Relaxed structures from a DFT study of Se on Si's site in MoSi2 (P6222)

They can include metastable forms and reference structures, such as a clean host or a free molecule. Learned potentials proposed many of the starting structures, and made any amorphous part.

A periodic cell (Mo24SeSi47, charge +2), relaxed in r2SCAN:
72
Lattice="0 -7.9397 -6.5772 0 -7.9397 6.5772 -9.1679 0 -6.5772" pbc="T T T"
Si -8.031 -8.604 -10.945
Mo -8.033 -9.929 -8.77
Si -5.712 -8.592 -8.768
Si -8.047 -7.282 -8.769
Mo -5.741 -5.956 -8.779
Si -8.005 -4.624 -8.772
Se -9.151 -14.59 -6.583
Si -6.819 -13.17 -6.577
Si -6.865 -10.605 -6.584
Si -4.59 -9.237 -6.582
Mo -6.875 -7.942 -6.577
Mo -2.281 -7.929 -6.575
Si -9.16 -6.649 -6.579
Si -4.58 -6.641 -6.581
Si -6.882 -5.267 -6.584
Mo -9.164 -3.957 -6.573
Mo -4.584 -3.967 -6.572
Si -6.865 -2.667 -6.58
Si -5.708 -15.233 -4.388
Mo -8.022 -13.899 -4.404
Si -5.738 -12.557 -4.373
Si -8.004 -11.266 -4.388
Si -3.419 -11.255 -4.386
Mo -5.729 -9.926 -4.394
Mo -1.158 -9.913 -4.386
Si -8.035 -8.614 -4.416
Si -3.468 -8.596 -4.384
Si -5.714 -7.29 -4.395
Mo -3.436 -5.959 -4.382
Mo -8.025 -5.949 -4.407
Si -5.749 -4.62 -4.387
Si -1.176 -4.615 -4.367
Si -8.002 -3.316 -4.388
Si -3.428 -3.314 -4.384
Mo -5.737 -1.983 -4.388
Si -1.187 -7.317 -4.29
Si -7.992 -7.318 -2.3
Si -3.472 -15.233 -2.193
Mo -1.149 -13.903 -2.19
Si -3.425 -12.56 -2.202
Si -5.755 -11.258 -2.193
Si -1.177 -11.263 -2.189
Mo -8.015 -9.916 -2.199
Mo -3.442 -9.928 -2.192
Si -5.695 -8.599 -2.195
Si -1.132 -8.612 -2.165
Si -3.463 -7.291 -2.187
Mo -5.741 -5.96 -2.198
Mo -1.148 -5.947 -2.179
Si -7.992 -4.613 -2.211
Si -3.416 -4.622 -2.187
Si -5.75 -3.321 -2.193
Si -1.177 -3.317 -2.189
Mo -3.439 -1.985 -2.195
Si -2.36 -13.179 -0.005
Mo 0 -11.928 0.004
Si -2.283 -10.604 0.003
Si -4.586 -9.236 0.004
Si -0.008 -9.239 -0.004
Mo -6.88 -7.934 0.005
Mo -2.29 -7.943 0.008
Si -4.571 -6.642 0
Si -2.298 -5.267 0.004
Mo -4.574 -3.968 0.006
Si -2.288 -2.668 0.002
Si -0.01 -1.389 -0.005
Mo -1.141 -9.925 2.189
Si -3.453 -8.591 2.195
Si -1.133 -7.281 2.189
Mo -3.437 -5.952 2.195
Si -1.163 -4.624 2.195
Si -1.135 -8.603 4.369

A periodic cell (Mo24SeSi47), relaxed in r2SCAN:
72
Lattice="0 -7.9397 -6.5772 0 -7.9397 6.5772 -9.1679 0 -6.5772" pbc="T T T"
Si -8.053 -8.591 -10.981
Mo -8.01 -9.919 -8.788
Si -5.708 -8.596 -8.779
Si -8.047 -7.295 -8.782
Mo -5.721 -5.954 -8.779
Si -7.992 -4.63 -8.778
Se -9.147 -14.573 -6.618
Si -6.827 -13.185 -6.591
Mo -9.165 -11.901 -6.596
Si -6.858 -10.605 -6.593
Si -4.581 -9.229 -6.59
Mo -6.869 -7.942 -6.589
Mo -2.311 -7.944 -6.584
Si -9.156 -6.655 -6.591
Si -4.573 -6.642 -6.589
Si -6.876 -5.271 -6.598
Mo -9.164 -3.975 -6.584
Si -6.861 -2.673 -6.595
Si -5.694 -15.235 -4.383
Si -5.738 -12.555 -4.385
Si -7.991 -11.272 -4.396
Si -3.413 -11.256 -4.398
Mo -1.143 -9.95 -4.392
Mo -5.718 -9.919 -4.399
Si -8.039 -8.612 -4.422
Si -3.451 -8.6 -4.395
Si -5.706 -7.296 -4.402
Mo -8.012 -5.956 -4.418
Mo -3.43 -5.951 -4.394
Si -5.743 -4.615 -4.398
Si -1.16 -4.636 -4.385
Si -7.999 -3.315 -4.397
Si -3.418 -3.316 -4.39
Mo -5.723 -1.98 -4.401
Mo -7.993 -13.874 -4.346
Si -1.159 -7.319 -4.321
Si -7.991 -7.329 -2.291
Si -3.467 -15.234 -2.206
Mo -1.157 -13.89 -2.23
Si -3.42 -12.56 -2.211
Si -5.752 -11.258 -2.206
Si -1.175 -11.263 -2.204
Mo -8.028 -9.94 -2.216
Mo -3.44 -9.929 -2.2
Si -5.692 -8.603 -2.204
Si -1.12 -8.612 -2.187
Si -3.457 -7.293 -2.199
Mo -5.717 -5.959 -2.217
Mo -1.158 -5.958 -2.182
Si -7.98 -4.618 -2.219
Si -3.409 -4.624 -2.198
Si -5.747 -3.32 -2.205
Si -1.168 -3.326 -2.205
Mo -3.436 -1.987 -2.202
Si -2.341 -13.18 -0.013
Mo -4.583 -11.905 0
Si -2.279 -10.608 -0.009
Si -4.582 -9.24 -0.006
Si -0.002 -9.246 -0.022
Mo -6.85 -7.951 -0.009
Mo -2.279 -7.944 0
Si -4.566 -6.643 -0.011
Si -2.296 -5.275 -0.005
Mo -4.577 -3.974 -0.009
Si -2.284 -2.676 -0.01
Si -0.007 -1.381 -0.005
Mo -1.14 -9.924 2.176
Si -3.445 -8.593 2.184
Si -1.119 -7.295 2.181
Mo -3.436 -5.956 2.18
Si -1.156 -4.628 2.18
Si -1.106 -8.605 4.382

A periodic cell (Mo24SeSi47, atomic moments summing to 1.6 μB), relaxed in r2SCAN:
72
Lattice="0 -7.9397 -6.5772 0 -7.9397 6.5772 -9.1679 0 -6.5772" pbc="T T T"
Si -8.047 -8.589 -10.956
Mo -8.022 -9.928 -8.775
Si -5.71 -8.592 -8.77
Si -8.052 -7.291 -8.766
Mo -5.728 -5.954 -8.765
Si -7.997 -4.627 -8.77
Se -9.155 -14.569 -6.598
Si -6.828 -13.174 -6.573
Mo -9.157 -11.901 -6.56
Si -6.861 -10.604 -6.585
Si -4.585 -9.229 -6.584
Mo -6.875 -7.939 -6.578
Mo -2.295 -7.932 -6.577
Si -9.162 -6.657 -6.577
Si -4.573 -6.639 -6.581
Si -6.882 -5.269 -6.585
Mo -4.585 -3.966 -6.564
Si -6.867 -2.67 -6.581
Si -5.715 -15.227 -4.378
Mo -8.017 -13.892 -4.354
Si -5.74 -12.553 -4.372
Si -7.996 -11.265 -4.385
Si -3.421 -11.255 -4.386
Mo -5.721 -9.918 -4.396
Mo -1.153 -9.932 -4.391
Si -8.034 -8.614 -4.412
Si -3.459 -8.594 -4.383
Si -5.707 -7.291 -4.393
Mo -8.014 -5.953 -4.414
Mo -3.433 -5.951 -4.38
Si -5.751 -4.615 -4.387
Si -1.167 -4.625 -4.366
Si -8.004 -3.321 -4.386
Si -3.426 -3.315 -4.383
Mo -5.739 -1.979 -4.39
Si -1.165 -7.316 -4.3
Si -8.012 -7.326 -2.293
Si -3.467 -15.227 -2.205
Mo -1.16 -13.913 -2.237
Si -3.425 -12.558 -2.204
Si -5.755 -11.253 -2.194
Si -1.18 -11.269 -2.185
Mo -8.02 -9.941 -2.199
Mo -3.451 -9.923 -2.187
Si -5.702 -8.602 -2.193
Si -1.131 -8.616 -2.171
Si -3.463 -7.289 -2.185
Mo -5.735 -5.957 -2.205
Mo -1.159 -5.949 -2.168
Si -7.998 -4.618 -2.201
Si -3.414 -4.62 -2.187
Si -5.757 -3.321 -2.193
Si -1.174 -3.321 -2.191
Mo -3.439 -1.984 -2.192
Si -2.346 -13.179 -0.01
Si -2.284 -10.605 0.003
Si -4.592 -9.237 0.001
Si -0.007 -9.242 -0.007
Mo -2.29 -7.95 0.01
Mo -6.865 -7.935 -0.004
Si -4.578 -6.641 -0.001
Si -2.302 -5.269 0.005
Mo -4.578 -3.965 0.001
Mo 0.001 -3.969 0.006
Si -2.288 -2.672 0.002
Si -0.011 -1.381 -0.003
Mo -1.151 -9.922 2.19
Si -3.46 -8.586 2.194
Si -1.135 -7.296 2.19
Mo -3.452 -5.945 2.179
Si -1.17 -4.627 2.193
Si -1.115 -8.599 4.38

A periodic cell (Mo24SeSi47, charge -2), relaxed in r2SCAN:
72
Lattice="0 -7.9397 -6.5772 0 -7.9397 6.5772 -9.1679 0 -6.5772" pbc="T T T"
Si -8.056 -8.574 -10.98
Mo -8.018 -9.942 -8.799
Si -5.708 -8.6 -8.78
Si -8.064 -7.316 -8.76
Si -7.982 -4.63 -8.751
Mo -5.71 -5.961 -8.748
Si -6.849 -13.19 -6.553
Mo -4.59 -11.905 -6.58
Si -6.862 -10.608 -6.577
Si -4.59 -9.237 -6.583
Mo -6.874 -7.96 -6.585
Mo -2.3 -7.936 -6.589
Si -9.162 -6.673 -6.575
Si -4.562 -6.65 -6.579
Si -6.874 -5.279 -6.584
Mo -4.578 -3.967 -6.553
Si -6.865 -2.678 -6.581
Mo -9.121 -11.873 -6.46
Si -5.732 -15.22 -4.384
Si -5.735 -12.562 -4.366
Si -7.975 -11.265 -4.357
Si -3.422 -11.26 -4.386
Mo -1.152 -9.953 -4.394
Mo -5.711 -9.916 -4.384
Si -8.036 -8.625 -4.407
Si -3.443 -8.605 -4.385
Si -5.711 -7.297 -4.388
Mo -8.004 -5.976 -4.427
Mo -3.433 -5.963 -4.379
Si -5.755 -4.625 -4.383
Si -8.005 -3.336 -4.385
Si -3.423 -3.325 -4.378
Mo -5.735 -1.984 -4.39
Mo -7.998 -13.867 -4.268
Si -1.139 -7.306 -4.321
Si -1.16 -4.652 -4.344
Mo -1.162 -13.978 -2.348
Si -8.035 -7.344 -2.284
Si -3.475 -15.241 -2.221
Si -3.414 -12.576 -2.208
Si -5.745 -11.262 -2.186
Si -1.16 -11.304 -2.173
Mo -8.024 -9.971 -2.201
Mo -3.443 -9.939 -2.185
Si -5.702 -8.613 -2.189
Si -1.13 -8.634 -2.182
Si -3.463 -7.297 -2.184
Mo -5.728 -5.959 -2.205
Si -8.031 -4.634 -2.173
Si -3.424 -4.63 -2.187
Si -5.771 -3.33 -2.191
Si -1.176 -3.338 -2.189
Mo -3.447 -1.999 -2.187
Mo -1.175 -5.969 -2.148
Se -0.045 -14.5 -0.114
Si -2.329 -13.185 -0.013
Si -2.275 -10.617 0.008
Si -0.002 -9.264 -0.009
Si -4.598 -9.245 0.003
Mo -6.843 -7.956 -0.03
Mo -2.287 -7.969 0.003
Si -4.591 -6.651 -0.004
Si -2.31 -5.279 0.004
Mo 0 -3.987 0.006
Si -2.289 -2.682 0.001
Si -0.006 -1.362 -0.003
Mo -1.171 -9.931 2.201
Si -3.462 -8.597 2.189
Si -1.138 -7.337 2.168
Mo -3.481 -5.944 2.16
Si -1.184 -4.631 2.174
Si -1.097 -8.621 4.378

A periodic cell (Mo24SeSi47, charge -2, atomic moments summing to 1.7 μB), relaxed in r2SCAN:
72
Lattice="0 -7.9397 -6.5772 0 -7.9397 6.5772 -9.1679 0 -6.5772" pbc="T T T"
Si -8.045 -8.575 -10.979
Mo -8.014 -9.925 -8.78
Si -5.707 -8.587 -8.772
Si -8.061 -7.301 -8.757
Mo -5.717 -5.952 -8.755
Si -7.996 -4.618 -8.754
Si -6.841 -13.187 -6.568
Mo -9.136 -11.89 -6.556
Mo -4.575 -11.901 -6.571
Si -6.86 -10.612 -6.58
Si -4.585 -9.23 -6.582
Mo -6.876 -7.942 -6.58
Mo -2.319 -7.949 -6.58
Si -9.164 -6.657 -6.573
Si -4.573 -6.637 -6.578
Si -6.879 -5.264 -6.583
Mo -4.599 -3.958 -6.565
Si -6.861 -2.671 -6.59
Si -5.733 -15.215 -4.389
Si -5.748 -12.555 -4.372
Si -7.994 -11.264 -4.376
Si -3.421 -11.251 -4.387
Mo -5.728 -9.908 -4.383
Mo -1.146 -9.943 -4.39
Si -8.043 -8.611 -4.405
Si -3.453 -8.591 -4.388
Si -5.71 -7.29 -4.39
Mo -8.006 -5.96 -4.409
Mo -3.43 -5.947 -4.376
Si -5.751 -4.612 -4.383
Si -1.161 -4.634 -4.363
Si -8.001 -3.318 -4.386
Si -3.421 -3.319 -4.381
Mo -5.736 -1.979 -4.377
Mo -8.008 -13.858 -4.27
Si -1.145 -7.303 -4.312
Mo -1.171 -13.92 -2.274
Si -8.021 -7.333 -2.272
Si -3.475 -15.228 -2.207
Si -3.424 -12.56 -2.206
Si -5.758 -11.25 -2.196
Si -1.174 -11.266 -2.187
Mo -8.043 -9.953 -2.213
Mo -3.441 -9.921 -2.197
Si -5.694 -8.604 -2.2
Si -1.126 -8.615 -2.179
Si -3.46 -7.289 -2.185
Mo -5.719 -5.954 -2.209
Mo -1.175 -5.957 -2.154
Si -7.996 -4.625 -2.199
Si -3.421 -4.624 -2.187
Si -5.757 -3.318 -2.192
Si -1.173 -3.321 -2.193
Mo -3.443 -1.987 -2.194
Se -0.014 -14.538 -0.052
Mo -6.819 -7.969 -0.052
Si -2.337 -13.177 -0.009
Si -2.285 -10.61 0.002
Si -0.004 -9.252 -0.008
Si -4.595 -9.24 -0.003
Mo -2.281 -7.954 0.008
Si -4.579 -6.649 -0.001
Si -2.307 -5.263 0.006
Mo -0.007 -3.974 0.009
Si -2.29 -2.676 0
Si -0.007 -1.368 -0.001
Mo -1.161 -9.92 2.191
Si -3.465 -8.587 2.19
Si -1.132 -7.307 2.185
Mo -3.459 -5.943 2.172
Si -1.173 -4.624 2.19
Si -1.112 -8.603 4.392

A periodic cell (Mo24SeSi47, charge -4), relaxed in r2SCAN:
72
Lattice="0 -7.9397 -6.5772 0 -7.9397 6.5772 -9.1679 0 -6.5772" pbc="T T T"
Si -8.011 -8.575 -10.944
Mo -8.039 -5.996 -10.615
Mo -7.997 -9.929 -8.779
Si -5.707 -8.581 -8.774
Si -8.067 -7.36 -8.672
Mo -5.691 -5.946 -8.696
Si -7.992 -4.596 -8.68
Si -6.835 -13.222 -6.576
Mo -4.601 -11.914 -6.581
Si -6.885 -10.632 -6.577
Si -4.576 -9.238 -6.588
Mo -6.874 -7.966 -6.557
Mo -2.309 -7.966 -6.568
Si -4.546 -6.656 -6.571
Si -6.869 -5.275 -6.558
Si -6.859 -2.669 -6.59
Mo -4.582 -3.954 -6.549
Se -9.024 -14.439 -6.384
Si -5.816 -15.205 -4.414
Si -5.794 -12.599 -4.361
Si -8.06 -11.331 -4.387
Si -3.445 -11.269 -4.394
Mo -5.738 -9.93 -4.395
Mo -1.15 -9.949 -4.382
Si -8.046 -8.625 -4.386
Si -3.454 -8.596 -4.396
Si -5.702 -7.303 -4.395
Mo -8.011 -5.967 -4.417
Mo -3.414 -5.949 -4.401
Si -5.748 -4.606 -4.385
Si -1.106 -4.644 -4.388
Si -8.003 -3.316 -4.38
Si -3.39 -3.333 -4.38
Mo -5.74 -1.979 -4.38
Si -1.121 -7.305 -4.284
Mo -1.197 -13.879 -2.307
Si -3.454 -15.214 -2.202
Si -3.451 -12.573 -2.202
Si -5.763 -11.259 -2.199
Si -1.214 -11.257 -2.229
Mo -8.06 -9.97 -2.218
Mo -3.464 -9.926 -2.215
Si -5.704 -8.622 -2.234
Si -1.135 -8.626 -2.167
Si -8.068 -7.308 -2.245
Si -3.457 -7.287 -2.186
Mo -5.705 -5.955 -2.24
Si -7.998 -4.648 -2.229
Si -3.427 -4.639 -2.192
Si -5.755 -3.321 -2.192
Si -1.178 -3.335 -2.188
Mo -3.447 -1.995 -2.195
Mo -1.215 -5.981 -2.104
Mo -0.056 -11.852 -0.161
Mo -6.808 -7.993 -0.159
Si -2.295 -13.183 -0.031
Si -2.299 -10.597 -0.014
Si -4.601 -9.253 -0.014
Si -0.02 -9.275 0.001
Mo -2.298 -7.98 0.028
Si -4.606 -6.677 -0.008
Si -0.013 -6.666 0.028
Si -2.333 -5.261 0.013
Mo -0.013 -3.967 0.028
Si -2.292 -2.667 -0.003
Si -0.005 -1.343 0.003
Mo -1.158 -9.935 2.206
Si -3.502 -8.587 2.197
Si -1.137 -7.327 2.192
Mo -3.482 -5.949 2.154
Si -1.2 -4.624 2.182
Si -1.108 -8.576 4.419

A periodic cell (Mo24SeSi47, charge -4, atomic moments summing to 1.6 μB), relaxed in r2SCAN:
72
Lattice="0 -7.9397 -6.5772 0 -7.9397 6.5772 -9.1679 0 -6.5772" pbc="T T T"
Si -8.035 -8.566 -10.984
Mo -8.012 -9.937 -8.793
Si -5.69 -8.597 -8.768
Si -8.054 -7.317 -8.75
Mo -5.703 -5.953 -8.738
Si -7.981 -4.62 -8.738
Mo -4.577 -11.892 -6.566
Si -6.857 -10.608 -6.565
Si -9.161 -9.264 -6.572
Si -4.586 -9.24 -6.566
Mo -6.873 -7.96 -6.58
Si -9.154 -6.671 -6.569
Si -4.559 -6.659 -6.567
Si -6.866 -5.267 -6.579
Mo -9.167 -3.97 -6.568
Mo -4.583 -3.967 -6.554
Si -6.859 -2.669 -6.577
Si -6.866 -13.185 -6.549
Mo -2.343 -7.963 -6.514
Mo -9.102 -11.849 -6.43
Si -5.736 -15.214 -4.383
Si -5.733 -12.565 -4.362
Si -3.419 -11.256 -4.373
Mo -1.128 -9.95 -4.373
Mo -5.719 -9.919 -4.357
Si -8.034 -8.622 -4.393
Si -3.448 -8.602 -4.361
Si -5.716 -7.291 -4.378
Mo -7.987 -5.98 -4.434
Mo -3.437 -5.953 -4.355
Si -5.747 -4.622 -4.37
Si -7.992 -3.336 -4.377
Si -3.419 -3.325 -4.37
Mo -5.727 -1.987 -4.376
Si -7.968 -11.258 -4.341
Si -1.122 -7.297 -4.319
Si -1.165 -4.644 -4.334
Mo -7.996 -13.86 -4.238
Mo -1.162 -13.953 -2.408
Si -8.038 -7.331 -2.276
Si -3.448 -15.226 -2.187
Si -3.399 -12.58 -2.201
Si -5.741 -11.264 -2.176
Si -1.143 -11.305 -2.169
Mo -8.04 -9.961 -2.199
Mo -3.43 -9.932 -2.179
Si -5.69 -8.606 -2.182
Si -1.117 -8.627 -2.176
Si -3.461 -7.292 -2.175
Mo -5.717 -5.96 -2.187
Si -8.039 -4.634 -2.164
Si -3.422 -4.621 -2.174
Si -5.771 -3.325 -2.181
Si -1.173 -3.322 -2.181
Mo -3.445 -2 -2.177
Mo -1.17 -5.966 -2.135
Se -0.069 -14.472 -0.139
Si -2.325 -13.194 -0.014
Si -2.269 -10.628 0.013
Si -4.593 -9.247 0.011
Mo -6.815 -7.975 -0.05
Mo -2.278 -7.971 0.004
Si -4.588 -6.656 0.003
Si -2.306 -5.266 0.008
Si -2.288 -2.674 0.016
Si -0.005 -1.341 0.008
Mo -1.181 -9.924 2.212
Si -3.464 -8.588 2.204
Si -1.125 -7.349 2.158
Mo -3.477 -5.935 2.158
Si -1.173 -4.613 2.165
Si -1.12 -8.607 4.399

A periodic cell (Mo24SeSi47, charge -3, atomic moments summing to 0.8 μB), relaxed in r2SCAN:
72
Lattice="0 -7.9397 -6.5772 0 -7.9397 6.5772 -9.1679 0 -6.5772" pbc="T T T"
Si -8.043 -8.57 -10.989
Mo -8.018 -9.946 -8.796
Si -5.706 -8.6 -8.779
Si -8.063 -7.32 -8.752
Mo -5.708 -5.963 -8.742
Si -7.99 -4.627 -8.743
Si -6.856 -13.2 -6.55
Mo -4.582 -11.903 -6.571
Si -6.859 -10.616 -6.572
Si -9.167 -9.27 -6.583
Si -4.587 -9.243 -6.583
Mo -6.875 -7.961 -6.581
Mo -2.317 -7.956 -6.582
Si -9.163 -6.676 -6.572
Si -4.565 -6.651 -6.575
Si -6.875 -5.277 -6.579
Mo -4.593 -3.969 -6.555
Si -6.861 -2.681 -6.586
Mo -9.104 -11.874 -6.455
Si -5.754 -15.216 -4.398
Si -5.739 -12.571 -4.365
Si -7.973 -11.267 -4.352
Si -3.424 -11.262 -4.383
Mo -1.147 -9.953 -4.393
Mo -5.718 -9.917 -4.375
Si -8.039 -8.626 -4.402
Si -3.443 -8.604 -4.386
Si -5.711 -7.299 -4.385
Mo -7.999 -5.981 -4.422
Mo -3.428 -5.963 -4.374
Si -5.755 -4.628 -4.377
Si -8.002 -3.337 -4.383
Si -3.422 -3.333 -4.378
Mo -5.737 -1.991 -4.375
Si -1.131 -7.302 -4.323
Si -1.16 -4.652 -4.339
Mo -8.002 -13.858 -4.238
Mo -1.172 -13.98 -2.359
Si -8.04 -7.349 -2.275
Si -3.481 -15.244 -2.219
Si -3.414 -12.581 -2.206
Si -5.748 -11.266 -2.186
Si -1.156 -11.306 -2.175
Mo -8.04 -9.974 -2.209
Mo -3.436 -9.94 -2.192
Si -5.693 -8.618 -2.197
Si -1.126 -8.636 -2.183
Si -3.462 -7.302 -2.183
Mo -5.724 -5.964 -2.205
Si -8.033 -4.642 -2.169
Si -3.429 -4.635 -2.185
Si -5.769 -3.333 -2.188
Si -1.176 -3.334 -2.189
Mo -3.449 -2.006 -2.191
Mo -1.178 -5.972 -2.142
Se -0.056 -14.481 -0.121
Mo -6.813 -7.986 -0.071
Si -2.327 -13.19 -0.011
Si -2.277 -10.626 0.006
Si -4.6 -9.252 -0.002
Mo -2.283 -7.975 0
Si -4.591 -6.662 -0.004
Si -2.313 -5.274 0.003
Mo -0.007 -3.984 0.009
Si -2.293 -2.687 0.002
Si -0.007 -1.361 -0.004
Mo -1.175 -9.933 2.199
Si -3.469 -8.601 2.187
Si -1.139 -7.343 2.165
Mo -3.483 -5.946 2.156
Si -1.185 -4.633 2.174
Si -1.109 -8.623 4.385

A periodic cell (Mo24SeSi47, charge -1, atomic moments summing to 0.8 μB), relaxed in r2SCAN:
72
Lattice="0 -7.9397 -6.5772 0 -7.9397 6.5772 -9.1679 0 -6.5772" pbc="T T T"
Si -8.054 -8.583 -10.981
Mo -8.007 -9.923 -8.792
Si -5.705 -8.594 -8.782
Si -8.05 -7.298 -8.776
Mo -5.714 -5.955 -8.772
Si -7.987 -4.628 -8.775
Se -9.156 -14.566 -6.624
Si -6.83 -13.183 -6.582
Mo -9.151 -11.887 -6.57
Si -6.855 -10.605 -6.594
Si -4.578 -9.227 -6.593
Mo -6.869 -7.942 -6.59
Mo -2.303 -7.943 -6.59
Si -9.156 -6.661 -6.587
Si -4.565 -6.642 -6.591
Si -6.875 -5.272 -6.596
Mo -9.163 -3.98 -6.581
Mo -4.58 -3.967 -6.572
Si -6.861 -2.675 -6.595
Si -5.707 -15.227 -4.385
Si -5.737 -12.554 -4.382
Si -7.987 -11.267 -4.392
Si -3.415 -11.256 -4.399
Mo -5.714 -9.916 -4.402
Mo -1.142 -9.949 -4.399
Si -8.034 -8.614 -4.42
Si -3.449 -8.597 -4.396
Si -5.701 -7.294 -4.401
Mo -8.007 -5.959 -4.424
Mo -3.428 -5.949 -4.391
Si -5.746 -4.613 -4.396
Si -1.158 -4.635 -4.378
Si -7.999 -3.321 -4.395
Si -3.419 -3.317 -4.39
Mo -5.73 -1.977 -4.401
Mo -8.002 -13.873 -4.323
Si -1.149 -7.315 -4.32
Mo -1.157 -13.912 -2.264
Si -8.008 -7.331 -2.291
Si -3.461 -15.23 -2.217
Si -3.418 -12.561 -2.214
Si -5.75 -11.254 -2.204
Si -1.173 -11.271 -2.198
Mo -8.024 -9.953 -2.215
Mo -3.444 -9.926 -2.199
Si -5.697 -8.607 -2.203
Si -1.12 -8.618 -2.188
Si -3.457 -7.291 -2.198
Mo -5.719 -5.957 -2.219
Mo -1.161 -5.957 -2.174
Si -7.99 -4.621 -2.208
Si -3.409 -4.622 -2.199
Si -5.752 -3.32 -2.205
Si -1.167 -3.327 -2.203
Mo -3.435 -1.986 -2.202
Si -2.331 -13.181 -0.018
Si -2.277 -10.608 -0.008
Si -4.587 -9.239 -0.01
Si 0 -9.249 -0.021
Mo -2.28 -7.954 -0.002
Mo -6.843 -7.947 -0.021
Si -4.572 -6.644 -0.012
Si -2.297 -5.274 -0.005
Mo -4.577 -3.97 -0.012
Si -2.283 -2.677 -0.01
Si -0.004 -1.379 -0.009
Mo -1.149 -9.924 2.179
Si -3.453 -8.589 2.182
Si -1.125 -7.305 2.179
Mo -3.449 -5.947 2.167
Si -1.164 -4.629 2.179
Si -1.096 -8.604 4.379

A periodic cell (Mo24SeSi47, charge +1, atomic moments summing to 0.8 μB), relaxed in r2SCAN:
72
Lattice="0 -7.9397 -6.5772 0 -7.9397 6.5772 -9.1679 0 -6.5772" pbc="T T T"
Si -8.044 -8.598 -10.956
Mo -8.026 -9.924 -8.772
Si -5.713 -8.592 -8.768
Si -8.051 -7.286 -8.771
Mo -5.736 -5.955 -8.773
Si -8.004 -4.628 -8.772
Se -9.15 -14.58 -6.589
Si -6.824 -13.175 -6.58
Si -6.864 -10.604 -6.583
Si -4.589 -9.232 -6.581
Mo -6.875 -7.94 -6.578
Mo -2.3 -7.934 -6.575
Si -9.161 -6.652 -6.579
Si -4.58 -6.639 -6.579
Si -6.883 -5.267 -6.586
Mo -4.587 -3.965 -6.569
Si -6.867 -2.668 -6.583
Si -5.703 -15.233 -4.38
Mo -8.008 -13.888 -4.373
Si -5.741 -12.554 -4.374
Si -8 -11.268 -4.388
Si -3.419 -11.254 -4.387
Mo -5.726 -9.922 -4.392
Mo -1.153 -9.929 -4.385
Si -8.039 -8.612 -4.413
Si -3.463 -8.597 -4.384
Si -5.713 -7.292 -4.393
Mo -8.022 -5.952 -4.409
Mo -3.437 -5.953 -4.38
Si -5.75 -4.616 -4.388
Si -1.172 -4.624 -4.37
Si -8.004 -3.316 -4.388
Si -3.427 -3.314 -4.381
Mo -5.735 -1.98 -4.389
Si -1.179 -7.318 -4.299
Si -7.995 -7.321 -2.29
Si -3.473 -15.232 -2.196
Mo -1.157 -13.894 -2.207
Si -3.425 -12.558 -2.202
Si -5.757 -11.258 -2.194
Si -1.179 -11.263 -2.191
Mo -8.025 -9.928 -2.204
Mo -3.444 -9.927 -2.19
Si -5.698 -8.601 -2.194
Si -1.129 -8.612 -2.17
Si -3.464 -7.291 -2.188
Mo -5.732 -5.957 -2.203
Mo -1.156 -5.951 -2.175
Si -7.992 -4.617 -2.209
Si -3.414 -4.621 -2.187
Si -5.753 -3.32 -2.194
Si -1.176 -3.32 -2.191
Mo -3.441 -1.984 -2.192
Si -2.354 -13.18 -0.004
Mo -0.002 -11.915 -0.001
Si -2.284 -10.605 0.002
Si -4.588 -9.237 0.004
Si -0.008 -9.241 -0.007
Mo -6.867 -7.941 0.003
Mo -2.288 -7.941 0.009
Si -4.571 -6.641 0
Si -2.3 -5.269 0.005
Mo -4.578 -3.969 0.004
Mo 0.001 -3.965 0.005
Si -2.288 -2.669 0.001
Si -0.012 -1.384 0
Mo -1.143 -9.924 2.187
Si -3.452 -8.591 2.195
Si -1.129 -7.287 2.191
Mo -3.439 -5.953 2.192
Si -1.163 -4.626 2.193
Si -1.123 -8.601 4.38
